Computed properties of Zn2Y3InGe2N8 (C2)

This crystal was modelled from ZnGa2GeN4 (I-42m) by replacing Ga by Y, then replacing 25% of the Y by In in an ordered pattern.

VASP relaxed the cell in r2SCAN, with PBE PAW potentials (N, Zn, Ge_d, Y_sv, In_d), a 520 eV cutoff, Gaussian smearing of 0.02 eV. That geometry also served for the hybrid HSE06 (VASP). A copy was also relaxed with PBEsol (VASP).

Computing times, on virtual CPUs of a shared Intel Xeon server
Method | k-points | One run
r2SCAN (VASP) | 4×4×3 | 4 min on 8 CPUs
PBEsol (VASP) | 4×4×3 | 5.5 min on 1 CPU
TPSSh (VASP) | 2×2×2 | 3.5 min on 12 CPUs
HSE06 (VASP) | 2×2×2 | 3.2 min on 12 CPUs
One run is the wall time to compute the 16-atom cell from scratch, at fixed geometry with those k-points, plus any analysis of its bands, orbitals and charges, which differs between methods.

Optical values are for the mean permittivity over polarisations, from direct transitions, broadened by 0.1 eV or more, and lack excitons, local fields and phonons. They have a k-mesh of their own (6×6×4), which can leave them a few per cent off. For HSE06 they come from the transitions of r2SCAN, all moved by the difference between the direct gaps, which can jump by a few tenths of an eV where that gap changes its k-point or its bands. The onset of absorption is not the band gap. In tests on known crystals, it was typically 23% too low in PBEsol and 8% too low in r2SCAN, but 9% too high with the hybrid HSE06. In tests on transparent crystals, the index at 589 nm was typically 11% too high in PBEsol and 6% too high in r2SCAN, and 3 or 4% off with the hybrid HSE06.

{"space_group": "C2 (No. 5)", "abc_angstrom": [6.961, 9.531, 6.941], "angles": [90, 90.11, 90], "sites": [["N", "4c", 0.0249, 0.3556, 0.7424], ["N", "4c", 0.0189, 0.8603, 0.2505], ["N", "4c", 0.2599, 0.1394, 0.5192], ["N", "4c", 0.2468, 0.6445, 0.0241], ["Zn", "4c", 0.2548, 0.2496, 0.2515], ["In", "2b", 0, 0.4966, 0.5], ["Y", "2a", 0, 0.0041, 0], ["Y", "2b", 0, 0.0035, 0.5], ["Y", "2a", 0, 0.4971, 0], ["Ge", "4c", 0.2427, 0.7501, 0.2544]]}

Its r2SCAN energy of mixing from ZnY2GeN4 and ZnIn2GeN4 in the I-42m structure is −3 meV/atom.

Property | r2SCAN | HSE06 | PBEsol
Band gap (eV) | 1.39 | 2.21 | 1.00
Formation energy (eV/atom) | −0.731 | n/a | −0.652
Volume per atom (Å³) | 14.39 | n/a | 14.20
Onset of strong absorption (10 per μm), in eV | 3.14 | 3.65 | 2.81
Reflectance at 589 nm (%) | 22.5 | 18.7 | 25.1

In r2SCAN the gap is indirect; the valence edge is mainly N p.